Relaxed structures: Cd3HgO4

Films of Cd3HgO4 were cut with (010) or (110) faces. Each has the bulk's composition, and bare surfaces. Indices refer to the conventional cell of the ordered crystal (Pmn21). On the hexagonal axes of the simpler crystal in which Cd and Hg aren't told apart, (010) is of the type {10-10} and (110) is of the type {21-30}. The in-plane lattice was held at the bulk's, and all atoms relaxed.

Cd3HgO4 (Pmn21), relaxed in r2SCAN:
{"group": "Pmn2_1", "cell": {"a": 7.359, "b": 6.372, "c": 5.66}, "sites": [["Cd", "2a", 0, 0.1651, 0.5008], ["Cd", "4b", 0.2489, 0.6675, 0.5004], ["Hg", "2a", 0, 0.8325, 0.9933], ["O", "2a", 0, 0.1755, 0.8931], ["O", "2a", 0, 0.834, 0.4043], ["O", "4b", 0.2433, 0.3375, 0.3926]]}

Cd3HgO4 (Pmn21), relaxed in PBEsol:
{"group": "Pmn2_1", "cell": {"a": 7.305, "b": 6.328, "c": 5.682}, "sites": [["Cd", "2a", 0, 0.1653, 0.5028], ["Cd", "4b", 0.2489, 0.6674, 0.5024], ["Hg", "2a", 0, 0.8326, 0.9958], ["O", "2a", 0, 0.1755, 0.8911], ["O", "2a", 0, 0.8341, 0.4019], ["O", "4b", 0.2434, 0.3375, 0.3906]]}

Cd3HgO4 (Pmn21), relaxed in r2SCAN+D3(BJ)-ATM:
{"group": "Pmn2_1", "cell": {"a": 7.373, "b": 6.385, "c": 5.582}, "sites": [["Cd", "2a", 0, 0.1649, 0.4979], ["Cd", "4b", 0.2488, 0.6675, 0.4975], ["Hg", "2a", 0, 0.8325, 0.9896], ["O", "2a", 0, 0.1753, 0.8963], ["O", "2a", 0, 0.8339, 0.4073], ["O", "4b", 0.2434, 0.3375, 0.3958]]}

The (010) surface of Cd3HgO4 (Pmn21), 12.7 Å film, relaxed in r2SCAN:
32
Lattice="5.6609 0 0 0 7.3583 0 0 0 23.561" pbc="T T F"
O 5.182 3.679 6.386
O 5.051 0 6.552
Cd 2.996 0 6.9
Hg 3.141 3.679 6.905
Cd 0.005 1.848 7.415
Cd 0.005 5.51 7.415
O 2.177 1.828 7.644
O 2.177 5.53 7.644
O 4.994 1.926 9.569
O 4.994 5.433 9.569
Cd 2.787 1.862 9.787
Cd 2.787 5.496 9.787
Hg 5.544 0 10.528
O 2.209 0 10.741
Cd 5.612 3.679 10.712
O 2.165 3.679 10.789
Cd 2.781 0 12.849
O 4.996 0 12.772
O 5.039 3.679 12.82
Hg 2.714 3.679 13.034
Cd 5.618 1.817 13.774
Cd 5.618 5.541 13.774
O 2.163 1.754 13.992
O 2.163 5.605 13.992
O 5.008 1.851 15.917
O 5.008 5.507 15.917
Cd 2.835 1.831 16.146
Cd 2.835 5.527 16.146
Hg 0.311 0 16.656
Cd 0.166 3.679 16.661
O 2.221 3.679 17.009
O 2.352 0 17.175

The (010) surface of Cd3HgO4 (Pmn21), 12.7 Å film, relaxed in PBEsol:
32
Lattice="5.6815 0 0 0 7.3065 0 0 0 23.561" pbc="T T F"
O 5.195 3.653 6.401
O 5.067 0 6.557
Cd 3.039 0 6.993
Hg 3.18 3.653 6.983
Cd 0.013 1.833 7.426
Cd 0.013 5.473 7.426
O 2.171 1.82 7.683
O 2.171 5.486 7.683
O 4.997 1.907 9.566
O 4.997 5.399 9.566
Cd 2.806 1.846 9.815
Cd 2.806 5.46 9.815
Hg 5.573 0 10.536
Cd 5.636 3.653 10.697
O 2.196 0 10.768
O 2.155 3.653 10.802
O 4.996 0 12.759
O 5.037 3.653 12.793
Cd 2.796 0 12.864
Hg 2.733 3.653 13.025
Cd 5.646 1.807 13.746
Cd 5.646 5.499 13.746
O 2.156 1.746 13.995
O 2.156 5.561 13.995
O 5.012 1.833 15.878
O 5.012 5.474 15.878
Cd 2.854 1.82 16.135
Cd 2.854 5.487 16.135
Hg 0.34 0 16.578
Cd 0.198 3.653 16.568
O 2.226 3.653 17.004
O 2.355 0 17.16

The (010) surface of Cd3HgO4 (Pmn21), 12.7 Å film, relaxed in r2SCAN+D3(BJ)-ATM:
32
Lattice="5.5769 0 0 0 7.3743 0 0 0 23.561" pbc="T T F"
O 5.124 3.687 6.374
O 5.001 0 6.523
Cd 2.937 0 6.847
Hg 3.068 3.687 6.877
Cd 5.561 1.853 7.412
Cd 5.561 5.521 7.412
O 2.159 1.824 7.627
O 2.159 5.55 7.627
O 4.941 1.931 9.569
O 4.941 5.444 9.569
Cd 2.729 1.865 9.772
Cd 2.729 5.509 9.772
Hg 5.441 0 10.532
O 2.194 0 10.731
Cd 5.513 3.687 10.721
O 2.155 3.687 10.782
Cd 2.724 0 12.84
O 4.943 0 12.779
O 4.983 3.687 12.83
Hg 2.653 3.687 13.029
Cd 5.517 1.822 13.789
Cd 5.517 5.553 13.789
O 2.152 1.757 13.992
O 2.152 5.618 13.992
O 4.948 1.863 15.934
O 4.948 5.511 15.934
Cd 2.772 1.834 16.149
Cd 2.772 5.54 16.149
Hg 0.28 0 16.684
Cd 0.148 3.687 16.714
O 2.213 3.687 17.038
O 2.336 0 17.187

The (110) surface of Cd3HgO4 (Pmn21), 9.6 Å film, relaxed in r2SCAN:
32
Lattice="9.7335 0 0 0 5.6609 0 0 0 21.7763" pbc="T T F"
O 3.772 2.2 6.429
Hg 2.783 0.467 6.626
O 1.198 4.936 6.942
Cd 2.018 3.078 7.319
O 7.084 2.107 7.719
Cd 6.625 0.082 7.956
Cd 5.121 2.842 8.047
O 4.653 4.965 8.089
Cd 0.549 0.006 8.948
O 0.807 2.193 8.88
Cd 8.447 2.775 9.209
O 8.248 4.978 9.191
O 4.324 2.13 10.038
Cd 4.04 5.579 10.107
O 1.947 5.059 10.517
Hg 2.253 2.768 10.57
Hg 7.469 5.599 11.206
O 7.775 2.229 11.259
Cd 5.682 2.749 11.67
O 5.398 4.96 11.739
O 1.474 2.147 12.585
Cd 1.275 5.605 12.567
Cd 9.173 2.837 12.828
O 8.915 5.023 12.896
Cd 4.601 0.011 13.729
O 5.069 2.135 13.687
Cd 3.097 2.912 13.82
O 2.638 4.938 14.057
Cd 7.704 0.248 14.458
O 8.524 2.106 14.834
Hg 6.939 3.297 15.15
O 5.95 5.03 15.348

The (110) surface of Cd3HgO4 (Pmn21), 9.6 Å film, relaxed in PBEsol:
32
Lattice="9.6651 0 0 0 5.6815 0 0 0 21.7763" pbc="T T F"
O 3.762 2.197 6.462
Hg 2.754 0.486 6.682
O 1.188 4.954 6.967
Cd 2.04 3.119 7.346
O 7.046 2.096 7.733
Cd 6.531 0.104 8.04
Cd 5.104 2.861 8.078
O 4.586 4.961 8.11
O 0.807 2.192 8.872
Cd 0.521 0.019 8.956
Cd 8.396 2.795 9.215
O 8.172 4.982 9.218
O 4.305 2.111 10.048
Cd 3.987 5.6 10.124
Hg 2.242 2.795 10.543
O 1.906 5.062 10.521
Hg 7.412 5.636 11.233
O 7.748 2.221 11.255
Cd 5.667 2.759 11.652
O 5.349 4.952 11.728
O 1.482 2.141 12.559
Cd 1.257 5.636 12.561
Cd 9.133 2.86 12.821
O 8.847 5.032 12.904
Cd 4.549 0.02 13.699
O 5.067 2.12 13.667
Cd 3.122 2.945 13.736
O 2.608 4.936 14.043
Cd 7.614 0.278 14.43
O 8.465 2.114 14.809
Hg 6.899 3.326 15.095
O 5.891 5.037 15.314

The (110) surface of Cd3HgO4 (Pmn21), 9.6 Å film, relaxed in r2SCAN+D3(BJ)-ATM:
32
Lattice="9.7552 0 0 0 5.5769 0 0 0 21.7763" pbc="T T F"
O 3.776 2.186 6.401
Hg 2.801 0.441 6.599
O 1.193 4.859 6.932
Cd 2.013 3.006 7.341
O 7.103 2.107 7.678
Cd 6.672 0.068 7.907
Cd 5.124 2.79 8.026
O 4.68 4.924 8.065
O 0.801 2.173 8.913
Cd 0.579 5.558 8.958
Cd 8.452 2.712 9.203
O 8.283 4.922 9.171
O 4.334 2.128 10.025
Cd 4.073 5.486 10.092
O 1.982 5.001 10.526
Hg 2.264 2.697 10.601
Hg 7.48 5.485 11.175
O 7.762 2.212 11.25
Cd 5.671 2.697 11.685
O 5.41 4.916 11.752
O 1.461 2.134 12.605
Cd 1.292 5.501 12.573
Cd 9.165 2.77 12.818
O 8.943 4.961 12.863
O 5.064 2.135 13.711
Cd 4.62 0.002 13.751
Cd 3.072 2.857 13.869
O 2.641 4.895 14.098
Cd 7.731 0.217 14.435
O 8.55 2.07 14.845
Hg 6.943 3.23 15.177
O 5.968 4.975 15.375
